Relaxed structures: ZrN

Hydrostatic pressure was applied to ZrN. The atoms and the lattice relaxed at each pressure.

ZrN (Fm-3m), relaxed in PBEsol (GPAW):
{"group": "Fm-3m", "cell": {"a": 4.544}, "sites": [["N", "4a", 0, 0, 0], ["Zr", "4b", 0, 0, 0.5]]}

ZrN (Fm-3m), relaxed in TPSS (VASP):
{"group": "Fm-3m", "cell": {"a": 4.592}, "sites": [["N", "4a", 0, 0, 0], ["Zr", "4b", 0, 0, 0.5]]}

ZrN (Fm-3m), at 2 GPa, relaxed in PBEsol (GPAW):
{"group": "Fm-3m", "cell": {"a": 4.533}, "sites": [["N", "4a", 0, 0, 0], ["Zr", "4b", 0, 0, 0.5]]}

ZrN (Fm-3m), at 2 GPa, relaxed in TPSS (VASP):
{"group": "Fm-3m", "cell": {"a": 4.58}, "sites": [["N", "4a", 0, 0, 0], ["Zr", "4b", 0, 0, 0.5]]}

ZrN (Fm-3m), at 2 GPa, relaxed in PBE (SIESTA):
{"group": "Fm-3m", "cell": {"a": 4.593}, "sites": [["N", "4a", 0, 0, 0], ["Zr", "4b", 0, 0, 0.5]]}

ZrN (Fm-3m), at 4 GPa, relaxed in PBEsol (GPAW):
{"group": "Fm-3m", "cell": {"a": 4.522}, "sites": [["N", "4a", 0, 0, 0], ["Zr", "4b", 0, 0, 0.5]]}

ZrN (Fm-3m), at 4 GPa, relaxed in TPSS (VASP):
{"group": "Fm-3m", "cell": {"a": 4.569}, "sites": [["N", "4a", 0, 0, 0], ["Zr", "4b", 0, 0, 0.5]]}

ZrN (Fm-3m), at 4 GPa, relaxed in PBE (SIESTA):
{"group": "Fm-3m", "cell": {"a": 4.582}, "sites": [["N", "4a", 0, 0, 0], ["Zr", "4b", 0, 0, 0.5]]}

ZrN (Fm-3m), at 6 GPa, relaxed in PBEsol (GPAW):
{"group": "Fm-3m", "cell": {"a": 4.512}, "sites": [["N", "4a", 0, 0, 0], ["Zr", "4b", 0, 0, 0.5]]}

ZrN (Fm-3m), at 6 GPa, relaxed in TPSS (VASP):
{"group": "Fm-3m", "cell": {"a": 4.558}, "sites": [["N", "4a", 0, 0, 0], ["Zr", "4b", 0, 0, 0.5]]}

ZrN (Fm-3m), at 6 GPa, relaxed in PBE (SIESTA):
{"group": "Fm-3m", "cell": {"a": 4.571}, "sites": [["N", "4a", 0, 0, 0], ["Zr", "4b", 0, 0, 0.5]]}

ZrN (Fm-3m), at 8 GPa, relaxed in PBEsol (GPAW):
{"group": "Fm-3m", "cell": {"a": 4.502}, "sites": [["N", "4a", 0, 0, 0], ["Zr", "4b", 0, 0, 0.5]]}

ZrN (Fm-3m), at 8 GPa, relaxed in optB88-vdW (VASP):
{"group": "Fm-3m", "cell": {"a": 4.552}, "sites": [["N", "4a", 0, 0, 0], ["Zr", "4b", 0, 0, 0.5]]}

ZrN (Fm-3m), at 8 GPa, relaxed in TPSS (VASP):
{"group": "Fm-3m", "cell": {"a": 4.547}, "sites": [["N", "4a", 0, 0, 0], ["Zr", "4b", 0, 0, 0.5]]}

ZrN (Fm-3m), at 8 GPa, relaxed in PBE (SIESTA):
{"group": "Fm-3m", "cell": {"a": 4.559}, "sites": [["N", "4a", 0, 0, 0], ["Zr", "4b", 0, 0, 0.5]]}
